Relaxed structures: TeO3

Films of TeO3 with (100) faces were cut to different thicknesses. Each has the bulk's composition, and bare surfaces. The in-plane lattice was held at the bulk's, and all atoms relaxed.

TeO3 (Pnma), relaxed in PBE (GPAW):
{"group": "Pnma", "cell": {"a": 5.251, "b": 7.339, "c": 5.085}, "sites": [["O", "4c", 0.0236, 0.25, 0.1231], ["O", "8d", 0.1907, 0.061, 0.6854], ["Te", "4a", 0, 0, 0]]}

The (100) surface of TeO3 (Pnma), 5.3 Å film, relaxed in PBE (GPAW):
16
Lattice="7.3391 0 0 0 5.0853 0 0 0 17.6432" pbc="T T F"
O 0.402 3.782 6.126
O 3.267 3.782 6.126
O 5.504 3.124 7.336
Te 0.075 2.795 7.577
Te 3.594 2.795 7.577
O 1.835 1.921 7.701
O 4.125 1.072 8.352
O 6.884 1.072 8.352
O 0.456 3.614 9.291
O 3.214 3.614 9.291
O 5.504 4.463 9.942
Te 3.745 0.252 10.066
Te 7.264 0.252 10.066
O 1.835 0.581 10.308
O 4.072 1.239 11.518
O 6.937 1.239 11.518

The (100) surface of TeO3 (Pnma), 7.9 Å film, relaxed in PBE (GPAW):
24
Lattice="7.3391 0 0 0 5.0853 0 0 0 20.2812" pbc="T T F"
O 3.857 2.885 5.881
O 7.152 2.885 5.881
O 1.835 1.954 7.507
Te 3.698 2.51 7.613
Te 7.311 2.51 7.613
O 5.504 3.007 8.155
O 4.043 0.758 8.378
O 6.965 0.758 8.378
O 0.503 3.465 9.217
O 3.166 3.465 9.217
O 1.835 0.589 9.965
Te 0 0 10.141
Te 3.67 0 10.141
O 5.504 4.496 10.316
O 4.173 1.621 11.064
O 6.836 1.621 11.064
O 0.374 4.327 11.904
O 3.296 4.327 11.904
O 1.835 2.078 12.126
Te 0.028 2.576 12.668
Te 3.641 2.576 12.668
O 5.504 3.131 12.774
O 0.187 2.2 14.4
O 3.483 2.2 14.4

The (100) surface of TeO3 (Pnma), 10.6 Å film, relaxed in PBE (GPAW):
32
Lattice="7.3391 0 0 0 5.0853 0 0 0 22.9192" pbc="T T F"
O 3.838 3.015 5.87
O 7.17 3.015 5.87
O 1.835 2.102 7.555
Te 3.695 2.695 7.615
Te 7.313 2.695 7.615
O 5.504 3.233 8.131
O 4.065 0.971 8.423
O 6.944 0.971 8.423
O 0.518 3.692 9.176
O 3.151 3.692 9.176
O 1.835 0.81 10.085
Te 0 0.184 10.164
Te 3.669 0.184 10.164
O 5.504 4.689 10.374
O 4.104 1.826 11.089
O 6.905 1.826 11.089
O 0.434 4.368 11.831
O 3.236 4.368 11.831
O 1.835 2.146 12.545
Te 0 2.726 12.756
Te 3.67 2.726 12.756
O 5.504 3.353 12.835
O 4.188 1.149 13.743
O 6.821 1.149 13.743
O 0.395 3.514 14.496
O 3.274 3.514 14.496
O 1.835 0.69 14.789
Te 0.026 0.152 15.305
Te 3.644 0.152 15.305
O 5.504 4.644 15.364
O 0.169 0.472 17.05
O 3.501 0.472 17.05

The (100) surface of TeO3 (Pnma), 13.2 Å film, relaxed in PBE (GPAW):
40
Lattice="7.3391 0 0 0 5.0853 0 0 0 25.5572" pbc="T T F"
O 3.834 2.812 5.868
O 7.174 2.812 5.868
O 1.835 1.909 7.567
Te 3.695 2.511 7.617
Te 7.314 2.511 7.617
O 5.504 3.06 8.123
O 4.073 0.796 8.441
O 6.936 0.796 8.441
O 0.519 3.516 9.17
O 3.15 3.516 9.17
O 1.835 0.636 10.106
Te 0.001 5.084 10.173
Te 3.668 5.084 10.173
O 5.504 4.502 10.392
O 4.101 1.636 11.116
O 6.908 1.636 11.116
O 0.447 4.155 11.812
O 3.222 4.155 11.812
O 1.835 1.929 12.659
Te 0 2.543 12.779
Te 3.67 2.543 12.779
O 5.504 3.156 12.898
O 4.117 0.93 13.745
O 6.892 0.93 13.745
O 0.431 3.45 14.442
O 3.238 3.45 14.442
O 1.835 0.584 15.165
Te 3.671 0.002 15.384
Te 7.338 0.002 15.384
O 5.504 4.449 15.451
O 4.189 1.569 16.387
O 6.82 1.569 16.387
O 0.404 4.289 17.116
O 3.266 4.289 17.116
O 1.835 2.025 17.434
Te 0.025 2.575 17.94
Te 3.644 2.575 17.94
O 5.504 3.176 17.99
O 0.165 2.273 19.689
O 3.505 2.273 19.689
